Relaxed structures: NiSb3

Biaxial strain was applied to NiSb3 in the (110) plane. Positive strain is tensile. The atoms and the rest of the lattice relaxed, so that the only stress is the imposed one.

NiSb3 (Im-3), -0.5% biaxial strain in the (110) plane, relaxed in PBE:
{"group": "C2/m", "cell": {"a": 13.023, "b": 9.209, "c": 9.253, "beta": 134.73}, "sites": [["Ni", "4e", 0.25, 0.25, 0], ["Ni", "4f", 0.25, 0.25, 0.5], ["Sb", "4i", 0.1586, 0, 0.4959], ["Sb", "4i", 0.1593, 0, 0.8223], ["Sb", "8j", 0.0005, 0.3367, 0.1595], ["Sb", "8j", 0.1628, 0.3406, 0.6632]]}

NiSb3 (Im-3), -1% biaxial strain in the (110) plane, relaxed in PBE:
{"group": "C2/m", "cell": {"a": 12.958, "b": 9.163, "c": 9.25, "beta": 134.46}, "sites": [["Ni", "4e", 0.25, 0.25, 0], ["Ni", "4f", 0.25, 0.25, 0.5], ["Sb", "4i", 0.158, 0, 0.4957], ["Sb", "4i", 0.1595, 0, 0.8226], ["Sb", "8j", 0.001, 0.3363, 0.1598], ["Sb", "8j", 0.1627, 0.3403, 0.6635]]}

NiSb3 (Im-3), -1.5% biaxial strain in the (110) plane, relaxed in PBE:
{"group": "C2/m", "cell": {"a": 12.892, "b": 9.116, "c": 9.249, "beta": 134.18}, "sites": [["Ni", "4e", 0.25, 0.25, 0], ["Ni", "4f", 0.25, 0.25, 0.5], ["Sb", "4i", 0.1573, 0, 0.4953], ["Sb", "4i", 0.1597, 0, 0.8229], ["Sb", "8j", 0.0015, 0.3358, 0.1601], ["Sb", "8j", 0.1626, 0.34, 0.6637]]}

NiSb3 (Im-3), -1.5% biaxial strain in the (110) plane, relaxed in r2SCAN:
{"group": "C2/m", "cell": {"a": 12.797, "b": 9.049, "c": 9.176, "beta": 134.19}, "sites": [["Ni", "4e", 0.25, 0.25, 0], ["Ni", "4f", 0.25, 0.25, 0.5], ["Sb", "4i", 0.1571, 0, 0.4953], ["Sb", "4i", 0.1589, 0, 0.822], ["Sb", "8j", 0.0012, 0.3362, 0.1593], ["Sb", "8j", 0.1623, 0.3406, 0.6634]]}

NiSb3 (Im-3), -1.5% biaxial strain in the (110) plane, other dimensions held, relaxed in PBE:
{"group": "C2/m", "cell": {"a": 12.892, "b": 9.116, "c": 9.186, "beta": 134.57}, "sites": [["Ni", "4e", 0.25, 0.25, 0], ["Ni", "4f", 0.25, 0.25, 0.5], ["Sb", "4i", 0.1626, 0.5, 0.5044], ["Sb", "4i", 0.1633, 0.5, 0.8227], ["Sb", "8j", 0.0006, 0.1595, 0.6636], ["Sb", "8j", 0.1589, 0.3362, 0.1597]]}
